Relaxed structures: Zn4TeSSe2

A uniaxial stress strained Zn4TeSSe2 along [010]. Positive strain is tensile. Indices refer to the conventional cell of the ordered crystal (Cm). The atoms and the rest of the lattice relaxed, so that the only stress is the imposed one.

Zn4TeSSe2 (Cm), -2.4% uniaxial strain along [010], relaxed in r2SCAN (VASP):
{"group": "Cm", "cell": {"a": 13.292, "b": 7.872, "c": 9.677, "beta": 133.29}, "sites": [["S", "2a", 0.0175, 0, 0.6568], ["S", "2a", 0.1032, 0, 0.3363], ["Se", "2a", 0.0121, 0.5, 0.6559], ["Se", "2a", 0.1087, 0.5, 0.3384], ["Se", "4b", 0.2718, 0.25, 0.1684], ["Te", "4b", 0.3548, 0.2512, 0.8392], ["Zn", "2a", 0.3219, 0, 0.6415], ["Zn", "2a", 0.3396, 0.5, 0.6526], ["Zn", "2a", 0.4212, 0, 0.3335], ["Zn", "2a", 0.426, 0.5, 0.341], ["Zn", "4b", 0.0958, 0.242, 0.1866], ["Zn", "4b", 0.1525, 0.2445, 0.8278]]}

Zn4TeSSe2 (Cm), -2.4% uniaxial strain along [010], relaxed in PBEsol (Quantum ESPRESSO):
{"group": "Cm", "cell": {"a": 13.204, "b": 7.819, "c": 9.61, "beta": 133.28}, "sites": [["S", "2a", 0.018, 0, 0.6565], ["S", "2a", 0.1027, 0, 0.3357], ["Se", "2a", 0.0118, 0.5, 0.6557], ["Se", "2a", 0.1089, 0.5, 0.3388], ["Se", "4b", 0.2719, 0.25, 0.1684], ["Te", "4b", 0.3548, 0.2515, 0.8396], ["Zn", "2a", 0.3212, 0, 0.6406], ["Zn", "2a", 0.3404, 0.5, 0.6524], ["Zn", "2a", 0.4214, 0, 0.3334], ["Zn", "2a", 0.426, 0.5, 0.3403], ["Zn", "4b", 0.0961, 0.2421, 0.187], ["Zn", "4b", 0.1521, 0.2446, 0.8282]]}

Zn4TeSSe2 (Cm), -1.2% uniaxial strain along [010], relaxed in r2SCAN (VASP):
{"group": "Cm", "cell": {"a": 13.267, "b": 7.969, "c": 9.645, "beta": 133.38}, "sites": [["S", "2a", 0.0187, 0, 0.6588], ["S", "2a", 0.1026, 0, 0.3345], ["Se", "2a", 0.0134, 0.5, 0.6579], ["Se", "2a", 0.1078, 0.5, 0.3359], ["Se", "4b", 0.2732, 0.2499, 0.1706], ["Te", "4b", 0.3538, 0.2513, 0.8369], ["Zn", "2a", 0.322, 0, 0.6418], ["Zn", "2a", 0.3392, 0.5, 0.6524], ["Zn", "2a", 0.4212, 0, 0.3335], ["Zn", "2a", 0.426, 0.5, 0.3411], ["Zn", "4b", 0.0954, 0.242, 0.1866], ["Zn", "4b", 0.1522, 0.2445, 0.828]]}

Zn4TeSSe2 (Cm), -1.2% uniaxial strain along [010], relaxed in PBEsol (Quantum ESPRESSO):
{"group": "Cm", "cell": {"a": 13.178, "b": 7.915, "c": 9.579, "beta": 133.36}, "sites": [["S", "2a", 0.019, 0, 0.6584], ["S", "2a", 0.102, 0, 0.3338], ["Se", "2a", 0.0134, 0.5, 0.6582], ["Se", "2a", 0.1078, 0.5, 0.3359], ["Se", "4b", 0.2733, 0.2498, 0.1707], ["Te", "4b", 0.3538, 0.2515, 0.8372], ["Zn", "2a", 0.3213, 0, 0.6408], ["Zn", "2a", 0.3396, 0.5, 0.652], ["Zn", "2a", 0.4215, 0, 0.3338], ["Zn", "2a", 0.4259, 0.5, 0.3406], ["Zn", "4b", 0.0958, 0.2419, 0.1869], ["Zn", "4b", 0.1518, 0.2444, 0.8285]]}

Zn4TeSSe2 (Cm), +1.2% uniaxial strain along [010], relaxed in r2SCAN (VASP):
{"group": "Cm", "cell": {"a": 13.216, "b": 8.163, "c": 9.581, "beta": 133.56}, "sites": [["S", "2a", 0.0209, 0, 0.6627], ["S", "2a", 0.101, 0, 0.3305], ["Se", "2a", 0.0165, 0.5, 0.663], ["Se", "2a", 0.1055, 0.5, 0.3303], ["Se", "4b", 0.2759, 0.2495, 0.1751], ["Te", "4b", 0.3518, 0.2515, 0.8319], ["Zn", "2a", 0.322, 0, 0.6421], ["Zn", "2a", 0.3381, 0.5, 0.6513], ["Zn", "2a", 0.4216, 0, 0.3347], ["Zn", "2a", 0.4258, 0.5, 0.3415], ["Zn", "4b", 0.0945, 0.2417, 0.186], ["Zn", "4b", 0.1522, 0.2442, 0.829]]}

Zn4TeSSe2 (Cm), +1.2% uniaxial strain along [010], relaxed in PBEsol (Quantum ESPRESSO):
{"group": "Cm", "cell": {"a": 13.124, "b": 8.107, "c": 9.515, "beta": 133.54}, "sites": [["S", "2a", 0.021, 0, 0.6624], ["S", "2a", 0.1005, 0, 0.3298], ["Se", "2a", 0.0166, 0.5, 0.6633], ["Se", "2a", 0.1054, 0.5, 0.3296], ["Se", "4b", 0.2763, 0.2495, 0.1754], ["Te", "4b", 0.3517, 0.2516, 0.8322], ["Zn", "2a", 0.3213, 0, 0.6412], ["Zn", "2a", 0.338, 0.5, 0.6507], ["Zn", "2a", 0.4219, 0, 0.335], ["Zn", "2a", 0.4259, 0.5, 0.3414], ["Zn", "4b", 0.0952, 0.2414, 0.1866], ["Zn", "4b", 0.1515, 0.2439, 0.8292]]}

Zn4TeSSe2 (Cm), +2.4% uniaxial strain along [010], relaxed in r2SCAN (VASP):
{"group": "Cm", "cell": {"a": 13.188, "b": 8.259, "c": 9.549, "beta": 133.65}, "sites": [["S", "2a", 0.022, 0, 0.6649], ["S", "2a", 0.0999, 0, 0.328], ["Se", "2a", 0.0182, 0.5, 0.6659], ["Se", "2a", 0.1043, 0.5, 0.3272], ["Se", "4b", 0.2774, 0.2492, 0.1778], ["Te", "4b", 0.3505, 0.2514, 0.8289], ["Zn", "2a", 0.3218, 0, 0.6417], ["Zn", "2a", 0.3374, 0.5, 0.6507], ["Zn", "2a", 0.4222, 0, 0.336], ["Zn", "2a", 0.4258, 0.5, 0.342], ["Zn", "4b", 0.0939, 0.2415, 0.1852], ["Zn", "4b", 0.1524, 0.244, 0.83]]}

Zn4TeSSe2 (Cm), +2.4% uniaxial strain along [010], relaxed in PBEsol (Quantum ESPRESSO):
{"group": "Cm", "cell": {"a": 13.094, "b": 8.204, "c": 9.482, "beta": 133.63}, "sites": [["S", "2a", 0.0221, 0, 0.6646], ["S", "2a", 0.0996, 0, 0.3275], ["Se", "2a", 0.0183, 0.5, 0.6661], ["Se", "2a", 0.104, 0.5, 0.3262], ["Se", "4b", 0.2779, 0.2493, 0.178], ["Te", "4b", 0.3505, 0.2516, 0.8294], ["Zn", "2a", 0.3213, 0, 0.6411], ["Zn", "2a", 0.337, 0.5, 0.6498], ["Zn", "2a", 0.4223, 0, 0.336], ["Zn", "2a", 0.4261, 0.5, 0.342], ["Zn", "4b", 0.0948, 0.2411, 0.1861], ["Zn", "4b", 0.1515, 0.2436, 0.8298]]}

Zn4TeSSe2 (Cm), +2.4% uniaxial strain along [010], other dimensions held, relaxed in r2SCAN (VASP):
{"group": "Cm", "cell": {"a": 13.242, "b": 8.259, "c": 9.613, "beta": 133.46}, "sites": [["S", "2a", 0.0212, 0, 0.6637], ["S", "2a", 0.1009, 0, 0.3298], ["Se", "2a", 0.0176, 0.5, 0.6646], ["Se", "2a", 0.105, 0.5, 0.3289], ["Se", "4b", 0.2767, 0.2492, 0.1762], ["Te", "4b", 0.3515, 0.2513, 0.8304], ["Zn", "2a", 0.3218, 0, 0.6418], ["Zn", "2a", 0.3368, 0.5, 0.6505], ["Zn", "2a", 0.4217, 0, 0.3357], ["Zn", "2a", 0.426, 0.5, 0.3423], ["Zn", "4b", 0.0939, 0.2417, 0.1853], ["Zn", "4b", 0.1525, 0.2437, 0.8295]]}

Zn4TeSSe2 (Cm), +2.4% uniaxial strain along [010], other dimensions held, relaxed in PBEsol (Quantum ESPRESSO):
{"group": "Cm", "cell": {"a": 13.151, "b": 8.204, "c": 9.548, "beta": 133.45}, "sites": [["S", "2a", 0.0213, 0, 0.6633], ["S", "2a", 0.1006, 0, 0.3293], ["Se", "2a", 0.0174, 0.5, 0.6643], ["Se", "2a", 0.1051, 0.5, 0.3286], ["Se", "4b", 0.2769, 0.2493, 0.1762], ["Te", "4b", 0.3516, 0.2515, 0.8311], ["Zn", "2a", 0.3213, 0, 0.6413], ["Zn", "2a", 0.3372, 0.5, 0.6505], ["Zn", "2a", 0.4217, 0, 0.3353], ["Zn", "2a", 0.4259, 0.5, 0.3419], ["Zn", "4b", 0.0948, 0.2414, 0.1863], ["Zn", "4b", 0.1515, 0.2437, 0.8292]]}
